Relaxed structures: Nb2Re2Se7Te

Biaxial strain was applied to Nb2Re2Se7Te in the (001) plane. Positive strain is tensile. Indices refer to the conventional cell of the ordered crystal (Pm). The atoms and the rest of the lattice relaxed, so that the only stress is the imposed one.

Nb2Re2Se7Te (Pm), -3% biaxial strain in the (001) plane, relaxed in PBE+D3(BJ) (VASP):
{"group": "Pm", "cell": {"a": 5.799, "b": 3.194, "c": 12.795, "beta": 90.07}, "sites": [["Nb", "1a", 0.1633, 0, 0.7506], ["Nb", "1b", 0.6734, 0.5, 0.7505], ["Re", "1a", 0.8834, 0, 0.2451], ["Re", "1b", 0.2847, 0.5, 0.2458], ["Se", "1a", 0.1644, 0, 0.3914], ["Se", "1a", 0.1707, 0, 0.1012], ["Se", "1a", 0.8384, 0, 0.6132], ["Se", "1a", 0.8386, 0, 0.8883], ["Se", "1b", 0.3396, 0.5, 0.6164], ["Se", "1b", 0.3406, 0.5, 0.8844], ["Se", "1b", 0.6518, 0.5, 0.1319], ["Te", "1b", 0.651, 0.5, 0.3812]]}

Nb2Re2Se7Te (Pm), -1.5% biaxial strain in the (001) plane, relaxed in PBE+D3(BJ) (VASP):
{"group": "Pm", "cell": {"a": 5.889, "b": 3.244, "c": 12.699, "beta": 90.08}, "sites": [["Nb", "1a", 0.1631, 0, 0.7504], ["Nb", "1b", 0.6733, 0.5, 0.7505], ["Re", "1a", 0.8852, 0, 0.2454], ["Re", "1b", 0.2834, 0.5, 0.2461], ["Se", "1a", 0.1651, 0, 0.3909], ["Se", "1a", 0.1713, 0, 0.102], ["Se", "1a", 0.8381, 0, 0.6137], ["Se", "1a", 0.8384, 0, 0.8875], ["Se", "1b", 0.3394, 0.5, 0.6169], ["Se", "1b", 0.3404, 0.5, 0.8837], ["Se", "1b", 0.6514, 0.5, 0.1336], ["Te", "1b", 0.651, 0.5, 0.3794]]}

Nb2Re2Se7Te (Pm), +1.5% biaxial strain in the (001) plane, relaxed in PBE+D3(BJ) (VASP):
{"group": "Pm", "cell": {"a": 6.068, "b": 3.343, "c": 12.503, "beta": 90.05}, "sites": [["Nb", "1a", 0.161, 0, 0.2497], ["Nb", "1b", 0.6726, 0.5, 0.2494], ["Re", "1a", 0.8854, 0, 0.7546], ["Re", "1b", 0.2852, 0.5, 0.7534], ["Se", "1a", 0.1665, 0, 0.6115], ["Se", "1a", 0.1737, 0, 0.8958], ["Se", "1a", 0.8364, 0, 0.1132], ["Se", "1a", 0.8368, 0, 0.3855], ["Se", "1b", 0.3381, 0.5, 0.1173], ["Se", "1b", 0.3386, 0.5, 0.3821], ["Se", "1b", 0.6534, 0.5, 0.865], ["Te", "1b", 0.6524, 0.5, 0.6225]]}

Nb2Re2Se7Te (Pm), +3% biaxial strain in the (001) plane, relaxed in PBE+D3(BJ) (VASP):
{"group": "Pm", "cell": {"a": 6.158, "b": 3.392, "c": 12.409, "beta": 90.16}, "sites": [["Nb", "1a", 0.1601, 0, 0.2497], ["Nb", "1b", 0.6724, 0.5, 0.2492], ["Re", "1a", 0.8839, 0, 0.7547], ["Re", "1b", 0.2874, 0.5, 0.7533], ["Se", "1a", 0.1666, 0, 0.6134], ["Se", "1a", 0.1746, 0, 0.8942], ["Se", "1a", 0.8351, 0, 0.1135], ["Se", "1a", 0.8364, 0, 0.385], ["Se", "1b", 0.3368, 0.5, 0.1177], ["Se", "1b", 0.3386, 0.5, 0.3816], ["Se", "1b", 0.6549, 0.5, 0.8648], ["Te", "1b", 0.6532, 0.5, 0.623]]}

Nb2Re2Se7Te (Pm), +3% biaxial strain in the (001) plane, other dimensions held, relaxed in PBE+D3(BJ) (VASP):
{"group": "Pm", "cell": {"a": 6.158, "b": 3.392, "c": 12.606, "beta": 90.03}, "sites": [["Nb", "1a", 0.161, 0, 0.7501], ["Nb", "1b", 0.6723, 0.5, 0.7504], ["Re", "1a", 0.8837, 0, 0.2458], ["Re", "1b", 0.2869, 0.5, 0.2469], ["Se", "1a", 0.1673, 0, 0.3851], ["Se", "1a", 0.1729, 0, 0.1079], ["Se", "1a", 0.8361, 0, 0.6166], ["Se", "1a", 0.8365, 0, 0.8842], ["Se", "1b", 0.3379, 0.5, 0.6198], ["Se", "1b", 0.338, 0.5, 0.8805], ["Se", "1b", 0.6538, 0.5, 0.1371], ["Te", "1b", 0.6535, 0.5, 0.3756]]}
